Relaxed structures: ZrPtSi

In ZrPtSi, one Pt atom in 12 was replaced by Fe, Ni or Cu. All runs used one cell of 36 atoms, in which the atoms and the lattice relaxed.

ZrPtSi (P63mc), relaxed in r2SCAN+rVV10:
{"group": "P6_3mc", "cell": {"a": 4.211, "c": 6.661}, "sites": [["Pt", "2b", "1/3", "2/3", 0.3148], ["Si", "2b", "1/3", "2/3", 0.7223], ["Zr", "2a", 0, 0, 0.497]]}

ZrPtSi (P63mc), relaxed in HSE06:
{"group": "P6_3mc", "cell": {"a": 4.211, "c": 6.647}, "sites": [["Pt", "2b", "1/3", "2/3", 0.6848], ["Si", "2b", "1/3", "2/3", 0.2778], ["Zr", "2a", 0, 0, 0.0033]]}

ZrPtSi (P63mc), relaxed in HISS:
{"group": "P6_3mc", "cell": {"a": 4.195, "c": 6.648}, "sites": [["Pt", "2b", "1/3", "2/3", 0.6855], ["Si", "2b", "1/3", "2/3", 0.2781], ["Zr", "2a", 0, 0, 0.0024]]}

Fe substituting for Pt in ZrPtSi (P63mc), 1 in 12, relaxed in r2SCAN:
{"group": "P31m", "cell": {"a": 7.247, "c": 13.474}, "sites": [["Fe", "1a", 0, 0, 0.916], ["Pt", "1a", 0, 0, 0.405], ["Pt", "2b", "1/3", "2/3", 0.4066], ["Pt", "2b", "1/3", "2/3", 0.9054], ["Pt", "3c", 0, 0.6659, 0.1566], ["Pt", "3c", 0, 0.6689, 0.6552], ["Si", "1a", 0, 0, 0.1088], ["Si", "1a", 0, 0, 0.6128], ["Si", "2b", "1/3", "2/3", 0.1061], ["Si", "2b", "1/3", "2/3", 0.6126], ["Si", "3c", 0, 0.6663, 0.3597], ["Si", "3c", 0, 0.6818, 0.8663], ["Zr", "3c", 0, 0.3187, 0.9965], ["Zr", "3c", 0, 0.3326, 0.4994], ["Zr", "3c", 0, 0.3336, 0.2473], ["Zr", "3c", 0, 0.3371, 0.7525]]}

Fe substituting for Pt in ZrPtSi (P63mc), 1 in 12, relaxed in PBEsol:
{"group": "P31m", "cell": {"a": 7.238, "c": 13.213}, "sites": [["Fe", "1a", 0, 0, 0.9154], ["Pt", "1a", 0, 0, 0.4044], ["Pt", "2b", "1/3", "2/3", 0.4061], ["Pt", "2b", "1/3", "2/3", 0.9044], ["Pt", "3c", 0, 0.6653, 0.1554], ["Pt", "3c", 0, 0.6688, 0.6546], ["Si", "1a", 0, 0, 0.1093], ["Si", "1a", 0, 0, 0.6137], ["Si", "2b", "1/3", "2/3", 0.1069], ["Si", "2b", "1/3", "2/3", 0.6138], ["Si", "3c", 0, 0.6661, 0.3607], ["Si", "3c", 0, 0.6814, 0.8667], ["Zr", "3c", 0, 0.3198, 0.9967], ["Zr", "3c", 0, 0.3327, 0.4994], ["Zr", "3c", 0, 0.333, 0.2474], ["Zr", "3c", 0, 0.3367, 0.7522]]}

Fe substituting for Pt in ZrPtSi (P63mc), 1 in 12, relaxed in r2SCAN+rVV10:
{"group": "P31m", "cell": {"a": 7.234, "c": 13.41}, "sites": [["Fe", "1a", 0, 0, 0.9157], ["Pt", "1a", 0, 0, 0.4047], ["Pt", "2b", "1/3", "2/3", 0.4064], ["Pt", "2b", "1/3", "2/3", 0.9051], ["Pt", "3c", 0, 0.6658, 0.1563], ["Pt", "3c", 0, 0.6689, 0.655], ["Si", "1a", 0, 0, 0.109], ["Si", "1a", 0, 0, 0.613], ["Si", "2b", "1/3", "2/3", 0.1062], ["Si", "2b", "1/3", "2/3", 0.6127], ["Si", "3c", 0, 0.6662, 0.3599], ["Si", "3c", 0, 0.6818, 0.8664], ["Zr", "3c", 0, 0.3189, 0.9967], ["Zr", "3c", 0, 0.3325, 0.4996], ["Zr", "3c", 0, 0.3335, 0.2475], ["Zr", "3c", 0, 0.3371, 0.7526]]}

Fe substituting for Pt in ZrPtSi (P63mc), 1 in 12, relaxed in HSE06:
{"group": "P31m", "cell": {"a": 7.231, "c": 13.381}, "sites": [["Fe", "1a", 0, 0, 0.9156], ["Pt", "1a", 0, 0, 0.4047], ["Pt", "2b", "1/3", "2/3", 0.4062], ["Pt", "2b", "1/3", "2/3", 0.9052], ["Pt", "3c", 0, 0.6661, 0.1563], ["Pt", "3c", 0, 0.6689, 0.6549], ["Si", "1a", 0, 0, 0.1099], ["Si", "1a", 0, 0, 0.6128], ["Si", "2b", "1/3", "2/3", 0.1055], ["Si", "2b", "1/3", "2/3", 0.6128], ["Si", "3c", 0, 0.6664, 0.3597], ["Si", "3c", 0, 0.6811, 0.8663], ["Zr", "3c", 0, 0.3168, 0.9965], ["Zr", "3c", 0, 0.3327, 0.4999], ["Zr", "3c", 0, 0.3341, 0.2476], ["Zr", "3c", 0, 0.3367, 0.7528]]}

Fe substituting for Pt in ZrPtSi (P63mc), 1 in 12, relaxed in HISS:
{"group": "P31m", "cell": {"a": 7.204, "c": 13.38}, "sites": [["Fe", "1a", 0, 0, 0.9146], ["Pt", "1a", 0, 0, 0.4043], ["Pt", "2b", "1/3", "2/3", 0.4057], ["Pt", "2b", "1/3", "2/3", 0.9051], ["Pt", "3c", 0, 0.6662, 0.1561], ["Pt", "3c", 0, 0.669, 0.6544], ["Si", "1a", 0, 0, 0.1108], ["Si", "1a", 0, 0, 0.6126], ["Si", "2b", "1/3", "2/3", 0.105], ["Si", "2b", "1/3", "2/3", 0.6128], ["Si", "3c", 0, 0.6666, 0.3596], ["Si", "3c", 0, 0.6809, 0.8663], ["Zr", "3c", 0, 0.3153, 0.9968], ["Zr", "3c", 0, 0.3328, 0.5004], ["Zr", "3c", 0, 0.3344, 0.248], ["Zr", "3c", 0, 0.3369, 0.7535]]}

Ni substituting for Pt in ZrPtSi (P63mc), 1 in 12, relaxed in r2SCAN:
{"group": "P31m", "cell": {"a": 7.283, "c": 13.358}, "sites": [["Ni", "1a", 0, 0, 0.9101], ["Pt", "1a", 0, 0, 0.407], ["Pt", "2b", "1/3", "2/3", 0.4077], ["Pt", "2b", "1/3", "2/3", 0.9082], ["Pt", "3c", 0, 0.6672, 0.1562], ["Pt", "3c", 0, 0.6684, 0.659], ["Si", "1a", 0, 0, 0.1103], ["Si", "1a", 0, 0, 0.6124], ["Si", "2b", "1/3", "2/3", 0.1078], ["Si", "2b", "1/3", "2/3", 0.6118], ["Si", "3c", 0, 0.6668, 0.3603], ["Si", "3c", 0, 0.6756, 0.8637], ["Zr", "3c", 0, 0.3225, 0.9964], ["Zr", "3c", 0, 0.3329, 0.4986], ["Zr", "3c", 0, 0.3344, 0.2472], ["Zr", "3c", 0, 0.337, 0.7499]]}

Ni substituting for Pt in ZrPtSi (P63mc), 1 in 12, relaxed in PBEsol:
{"group": "P31m", "cell": {"a": 7.262, "c": 13.132}, "sites": [["Ni", "1a", 0, 0, 0.9086], ["Pt", "1a", 0, 0, 0.4052], ["Pt", "2b", "1/3", "2/3", 0.4061], ["Pt", "2b", "1/3", "2/3", 0.9066], ["Pt", "3c", 0, 0.6666, 0.1546], ["Pt", "3c", 0, 0.6683, 0.6573], ["Si", "1a", 0, 0, 0.1115], ["Si", "1a", 0, 0, 0.6134], ["Si", "2b", "1/3", "2/3", 0.1088], ["Si", "2b", "1/3", "2/3", 0.613], ["Si", "3c", 0, 0.6666, 0.3614], ["Si", "3c", 0, 0.6756, 0.8648], ["Zr", "3c", 0, 0.3228, 0.9969], ["Zr", "3c", 0, 0.333, 0.4992], ["Zr", "3c", 0, 0.334, 0.2477], ["Zr", "3c", 0, 0.3367, 0.7503]]}

Ni substituting for Pt in ZrPtSi (P63mc), 1 in 12, relaxed in r2SCAN+rVV10:
{"group": "P31m", "cell": {"a": 7.267, "c": 13.301}, "sites": [["Ni", "1a", 0, 0, 0.9097], ["Pt", "1a", 0, 0, 0.4066], ["Pt", "2b", "1/3", "2/3", 0.4072], ["Pt", "2b", "1/3", "2/3", 0.9077], ["Pt", "3c", 0, 0.667, 0.1557], ["Pt", "3c", 0, 0.6684, 0.6586], ["Si", "1a", 0, 0, 0.1105], ["Si", "1a", 0, 0, 0.6125], ["Si", "2b", "1/3", "2/3", 0.108], ["Si", "2b", "1/3", "2/3", 0.612], ["Si", "3c", 0, 0.6668, 0.3605], ["Si", "3c", 0, 0.6757, 0.8639], ["Zr", "3c", 0, 0.3227, 0.9966], ["Zr", "3c", 0, 0.3329, 0.4989], ["Zr", "3c", 0, 0.3343, 0.2475], ["Zr", "3c", 0, 0.337, 0.7501]]}

Ni substituting for Pt in ZrPtSi (P63mc), 1 in 12, relaxed in HSE06:
{"group": "P31m", "cell": {"a": 7.269, "c": 13.271}, "sites": [["Ni", "1a", 0, 0, 0.9091], ["Pt", "1a", 0, 0, 0.4069], ["Pt", "2b", "1/3", "2/3", 0.4075], ["Pt", "2b", "1/3", "2/3", 0.908], ["Pt", "3c", 0, 0.6673, 0.156], ["Pt", "3c", 0, 0.6683, 0.6588], ["Si", "1a", 0, 0, 0.1105], ["Si", "1a", 0, 0, 0.6124], ["Si", "2b", "1/3", "2/3", 0.108], ["Si", "2b", "1/3", "2/3", 0.6119], ["Si", "3c", 0, 0.6669, 0.3605], ["Si", "3c", 0, 0.6747, 0.8635], ["Zr", "3c", 0, 0.3227, 0.9967], ["Zr", "3c", 0, 0.3331, 0.4987], ["Zr", "3c", 0, 0.3346, 0.2474], ["Zr", "3c", 0, 0.3367, 0.7499]]}

Ni substituting for Pt in ZrPtSi (P63mc), 1 in 12, relaxed in HISS:
{"group": "P31m", "cell": {"a": 7.242, "c": 13.271}, "sites": [["Ni", "1a", 0, 0, 0.9084], ["Pt", "1a", 0, 0, 0.4067], ["Pt", "2b", "1/3", "2/3", 0.4071], ["Pt", "2b", "1/3", "2/3", 0.9078], ["Pt", "3c", 0, 0.6674, 0.1557], ["Pt", "3c", 0, 0.6683, 0.6585], ["Si", "1a", 0, 0, 0.1106], ["Si", "1a", 0, 0, 0.6123], ["Si", "2b", "1/3", "2/3", 0.1078], ["Si", "2b", "1/3", "2/3", 0.6118], ["Si", "3c", 0, 0.667, 0.3604], ["Si", "3c", 0, 0.6746, 0.8633], ["Zr", "3c", 0, 0.3226, 0.9972], ["Zr", "3c", 0, 0.3332, 0.4992], ["Zr", "3c", 0, 0.3347, 0.2479], ["Zr", "3c", 0, 0.3367, 0.7504]]}

Cu substituting for Pt in ZrPtSi (P63mc), 1 in 12, relaxed in r2SCAN:
{"group": "P31m", "cell": {"a": 7.288, "c": 13.354}, "sites": [["Cu", "1a", 0, 0, 0.8915], ["Pt", "1a", 0, 0, 0.4074], ["Pt", "2b", "1/3", "2/3", 0.4081], ["Pt", "2b", "1/3", "2/3", 0.9084], ["Pt", "3c", 0, 0.6676, 0.1557], ["Pt", "3c", 0, 0.6692, 0.6585], ["Si", "1a", 0, 0, 0.1159], ["Si", "1a", 0, 0, 0.6133], ["Si", "2b", "1/3", "2/3", 0.1078], ["Si", "2b", "1/3", "2/3", 0.6121], ["Si", "3c", 0, 0.6671, 0.3609], ["Si", "3c", 0, 0.6693, 0.864], ["Zr", "3c", 0, 0.3189, 0.9983], ["Zr", "3c", 0, 0.3327, 0.4991], ["Zr", "3c", 0, 0.3359, 0.2483], ["Zr", "3c", 0, 0.3382, 0.7498]]}

Cu substituting for Pt in ZrPtSi (P63mc), 1 in 12, relaxed in PBEsol:
{"group": "P31m", "cell": {"a": 7.273, "c": 13.109}, "sites": [["Cu", "1a", 0, 0, 0.8909], ["Pt", "1a", 0, 0, 0.4056], ["Pt", "2b", "1/3", "2/3", 0.4067], ["Pt", "2b", "1/3", "2/3", 0.9071], ["Pt", "3c", 0, 0.6668, 0.1543], ["Pt", "3c", 0, 0.6689, 0.6572], ["Si", "1a", 0, 0, 0.1173], ["Si", "1a", 0, 0, 0.6141], ["Si", "2b", "1/3", "2/3", 0.1088], ["Si", "2b", "1/3", "2/3", 0.6132], ["Si", "3c", 0, 0.6668, 0.3618], ["Si", "3c", 0, 0.6693, 0.8649], ["Zr", "3c", 0, 0.3193, 0.9986], ["Zr", "3c", 0, 0.3328, 0.4995], ["Zr", "3c", 0, 0.3353, 0.2487], ["Zr", "3c", 0, 0.3376, 0.7502]]}

Cu substituting for Pt in ZrPtSi (P63mc), 1 in 12, relaxed in r2SCAN+rVV10:
{"group": "P31m", "cell": {"a": 7.274, "c": 13.293}, "sites": [["Cu", "1a", 0, 0, 0.8915], ["Pt", "1a", 0, 0, 0.4069], ["Pt", "2b", "1/3", "2/3", 0.4077], ["Pt", "2b", "1/3", "2/3", 0.908], ["Pt", "3c", 0, 0.6674, 0.1553], ["Pt", "3c", 0, 0.6691, 0.6581], ["Si", "1a", 0, 0, 0.1161], ["Si", "1a", 0, 0, 0.6134], ["Si", "2b", "1/3", "2/3", 0.1079], ["Si", "2b", "1/3", "2/3", 0.6123], ["Si", "3c", 0, 0.6671, 0.361], ["Si", "3c", 0, 0.6694, 0.8642], ["Zr", "3c", 0, 0.3191, 0.9984], ["Zr", "3c", 0, 0.3327, 0.4993], ["Zr", "3c", 0, 0.3359, 0.2485], ["Zr", "3c", 0, 0.3381, 0.75]]}

Cu substituting for Pt in ZrPtSi (P63mc), 1 in 12, relaxed in HSE06:
{"group": "P31m", "cell": {"a": 7.279, "c": 13.255}, "sites": [["Cu", "1a", 0, 0, 0.8902], ["Pt", "1a", 0, 0, 0.4072], ["Pt", "2b", "1/3", "2/3", 0.4079], ["Pt", "2b", "1/3", "2/3", 0.908], ["Pt", "3c", 0, 0.6681, 0.1557], ["Pt", "3c", 0, 0.6695, 0.6581], ["Si", "1a", 0, 0, 0.1153], ["Si", "1a", 0, 0, 0.613], ["Si", "2b", "1/3", "2/3", 0.1085], ["Si", "2b", "1/3", "2/3", 0.6126], ["Si", "3c", 0, 0.6675, 0.361], ["Si", "3c", 0, 0.6683, 0.8639], ["Zr", "3c", 0, 0.3202, 0.9987], ["Zr", "3c", 0, 0.3332, 0.4992], ["Zr", "3c", 0, 0.3366, 0.2485], ["Zr", "3c", 0, 0.3384, 0.7498]]}

Cu substituting for Pt in ZrPtSi (P63mc), 1 in 12, relaxed in HISS:
{"group": "P31m", "cell": {"a": 7.252, "c": 13.255}, "sites": [["Cu", "1a", 0, 0, 0.8898], ["Pt", "1a", 0, 0, 0.4068], ["Pt", "2b", "1/3", "2/3", 0.4077], ["Pt", "2b", "1/3", "2/3", 0.9077], ["Pt", "3c", 0, 0.6682, 0.1555], ["Pt", "3c", 0, 0.6695, 0.6576], ["Si", "1a", 0, 0, 0.1154], ["Si", "1a", 0, 0, 0.613], ["Si", "2b", "1/3", "2/3", 0.1083], ["Si", "2b", "1/3", "2/3", 0.6125], ["Si", "3c", 0, 0.6675, 0.3609], ["Si", "3c", 0, 0.6682, 0.8638], ["Zr", "3c", 0, 0.32, 0.9991], ["Zr", "3c", 0, 0.333, 0.4997], ["Zr", "3c", 0, 0.3368, 0.2489], ["Zr", "3c", 0, 0.3386, 0.7503]]}
